Relaxed structures: Ti3Sn

In Ti3Sn, a fraction x of the Sn atoms was replaced by Zn. Every composition used one cell of 16 atoms with 4 of these sites, and the atoms and the lattice relaxed.

Ti3Sn (Pm-3m), relaxed in SG4 (VASP):
{"group": "Pm-3m", "cell": {"a": 4.116}, "sites": [["Sn", "1a", 0, 0, 0], ["Ti", "3c", 0, 0.5, 0.5]]}

Ti12ZnSn3 (Im-3m), relaxed in PBEsol (VASP):
{"group": "Im-3m", "cell": {"a": 8.139}, "sites": [["Sn", "6b", 0, 0, 0.5], ["Ti", "24h", 0, 0.2466, 0.2466], ["Zn", "2a", 0, 0, 0]]}

Ti12ZnSn3 (Im-3m), relaxed in SG4 (VASP):
{"group": "Im-3m", "cell": {"a": 8.153}, "sites": [["Sn", "6b", 0, 0, 0.5], ["Ti", "24h", 0, 0.2468, 0.2468], ["Zn", "2a", 0, 0, 0]]}

Ti6ZnSn (P4/mmm), relaxed in r2SCAN (VASP):
{"group": "P4/mmm", "cell": {"a": 5.78, "c": 4.061}, "sites": [["Sn", "1c", 0.5, 0.5, 0], ["Ti", "2f", 0, 0.5, 0], ["Ti", "4k", 0.2433, 0.2433, 0.5], ["Zn", "1a", 0, 0, 0]]}

Ti6ZnSn (P4/mmm), relaxed in PBEsol (VASP):
{"group": "P4/mmm", "cell": {"a": 5.714, "c": 4.013}, "sites": [["Sn", "1c", 0.5, 0.5, 0], ["Ti", "2f", 0, 0.5, 0], ["Ti", "4k", 0.2432, 0.2432, 0.5], ["Zn", "1a", 0, 0, 0]]}

Ti6ZnSn (P4/mmm), relaxed in SG4 (VASP):
{"group": "P4/mmm", "cell": {"a": 5.724, "c": 4.022}, "sites": [["Sn", "1c", 0.5, 0.5, 0], ["Ti", "2f", 0, 0.5, 0], ["Ti", "4k", 0.2435, 0.2435, 0.5], ["Zn", "1a", 0, 0, 0]]}

Ti12Zn3Sn (Im-3m), relaxed in PBEsol (VASP):
{"group": "Im-3m", "cell": {"a": 7.989}, "sites": [["Sn", "2a", 0, 0, 0], ["Ti", "24h", 0, 0.2541, 0.2541], ["Zn", "6b", 0, 0, 0.5]]}

Ti12Zn3Sn (Im-3m), relaxed in SG4 (VASP):
{"group": "Im-3m", "cell": {"a": 8.006}, "sites": [["Sn", "2a", 0, 0, 0], ["Ti", "24h", 0, 0.254, 0.254], ["Zn", "6b", 0, 0, 0.5]]}

Ti3Zn (Pm-3m), relaxed in SG4 (VASP):
{"group": "Pm-3m", "cell": {"a": 3.966}, "sites": [["Ti", "3c", 0, 0.5, 0.5], ["Zn", "1a", 0, 0, 0]]}
